Crystal record: Co4TaZrSi4 (C2/m)

This crystal was derived from Co4HfZrSi4 (C2/m; itself made from Co2HfSi2 by substitution) by replacing Hf by Ta.

How was it computed?
PBEsol: plane-wave DFT (VASP), gave the structure
MACE-MPA-0: machine-learned potential, relaxed for itself

Computing times, on virtual CPUs of a shared server
Method | k-points | One run
PBEsol (VASP) | 10×10×5 | 1.7 min on 4 CPUs
r2SCAN (VASP) | 10×10×5 | 3.4 min on 16 CPUs
MACE-MPA-0 | n/a | 1.1 s on 1 CPU
One run is the wall time to compute the 10-atom cell from scratch, at fixed geometry with those k-points, plus any analysis of its bands, orbitals and charges, which differs between methods.

The density of states is a broadened average over interpolated bands, and can be 20% or more from the value at the Fermi level itself. The properties listed below are for a state with no moment on Co.

Where are the atoms?
{"space_group": "C2/m (No. 12)", "abc_angstrom": [10.267, 3.645, 7.293], "angles": [90, 110.76, 90], "sites": [["Si", "4i", 0.3821, 0, 0.1866], ["Si", "4i", 0.6225, 0, 0.3072], ["Co", "4i", 0.2517, 0, 0.3735], ["Co", "4i", 0.7518, 0, 0.1235], ["Zr", "2c", 0, 0, 0.5], ["Ta", "2a", 0, 0, 0]]}

What does the calculation predict?
Method | Formation energy (eV/atom) | Volume per atom (Å³) | Bulk modulus (GPa) | Density of states at E_F (states/eV per atom)
PBEsol | −0.734 | 12.76 | n/a | 0.49
MACE-MPA-0 | −0.658 | 12.97 | 208 | n/a

It has no band gap in PBEsol, and the states at the Fermi level are mainly Co d.

What is known of its stability?
At 0 K, MACE-MPA-0 finds no imaginary vibration in a supercell of 80 atoms.